Relaxed structures: Zn2SnSiAs4

In Zn2SnSiAs4, one Zn atom in 8 (site 1 of 2) was replaced by Cu or In. All runs used one cell of 32 atoms, in which the atoms and the lattice relaxed.

Cu substituting for Zn (site 1 of 2) in Zn2SnSiAs4 (I-4), 1 in 8, relaxed in r2SCAN (VASP):
{"group": "I-4", "cell": {"a": 8.063, "c": 22.803}, "sites": [["As", "8g", 0.0061, 0.2296, 0.0649], ["As", "8g", 0.007, 0.7375, 0.8164], ["As", "8g", 0.0076, 0.7366, 0.3168], ["As", "8g", 0.0086, 0.2381, 0.5662], ["Cu", "2a", 0, 0, 0], ["Si", "8g", 0.2474, 0.2488, 0.1245], ["Sn", "4e", 0, 0, 0.2504], ["Sn", "4f", 0, 0.5, 0.0007], ["Zn", "2b", 0, 0, 0.5], ["Zn", "2c", 0, 0.5, 0.25], ["Zn", "2d", 0, 0.5, 0.75], ["Zn", "8g", 0.2489, 0.7501, 0.1243]]}

Cu substituting for Zn (site 1 of 2) in Zn2SnSiAs4 (I-4), 1 in 8, relaxed in PBEsol (VASP):
{"group": "I-4", "cell": {"a": 8.041, "c": 22.765}, "sites": [["As", "8g", 0.0046, 0.2278, 0.0647], ["As", "8g", 0.0055, 0.7364, 0.8165], ["As", "8g", 0.0063, 0.7355, 0.3168], ["As", "8g", 0.0074, 0.2372, 0.5662], ["Cu", "2a", 0, 0, 0], ["Si", "8g", 0.247, 0.2488, 0.1244], ["Sn", "4e", 0, 0, 0.2504], ["Sn", "4f", 0, 0.5, 0.001], ["Zn", "2b", 0, 0, 0.5], ["Zn", "2c", 0, 0.5, 0.25], ["Zn", "2d", 0, 0.5, 0.75], ["Zn", "8g", 0.249, 0.7498, 0.1242]]}

In substituting for Zn (site 1 of 2) in Zn2SnSiAs4 (I-4), 1 in 8, relaxed in r2SCAN (VASP):
{"group": "I-4", "cell": {"a": 8.181, "c": 22.91}, "sites": [["As", "8g", 0.0066, 0.2514, 0.071], ["As", "8g", 0.0075, 0.7384, 0.3151], ["As", "8g", 0.0089, 0.7355, 0.8165], ["As", "8g", 0.009, 0.2337, 0.5667], ["In", "2a", 0, 0, 0], ["Si", "8g", 0.2461, 0.2477, 0.6267], ["Sn", "4e", 0, 0, 0.2486], ["Sn", "4f", 0, 0.5, 0.5022], ["Zn", "2b", 0, 0, 0.5], ["Zn", "2c", 0, 0.5, 0.25], ["Zn", "2d", 0, 0.5, 0.75], ["Zn", "8g", 0.2428, 0.7509, 0.627]]}

In substituting for Zn (site 1 of 2) in Zn2SnSiAs4 (I-4), 1 in 8, relaxed in PBEsol (VASP):
{"group": "I-4", "cell": {"a": 8.161, "c": 22.849}, "sites": [["As", "8g", 0.0049, 0.2513, 0.0712], ["As", "8g", 0.0064, 0.7374, 0.3151], ["As", "8g", 0.0075, 0.7345, 0.8165], ["As", "8g", 0.0075, 0.2328, 0.5667], ["In", "2a", 0, 0, 0], ["Si", "8g", 0.2461, 0.2479, 0.6266], ["Sn", "4e", 0, 0, 0.2486], ["Sn", "4f", 0, 0.5, 0.5022], ["Zn", "2b", 0, 0, 0.5], ["Zn", "2c", 0, 0.5, 0.25], ["Zn", "2d", 0, 0.5, 0.75], ["Zn", "8g", 0.2427, 0.751, 0.6271]]}
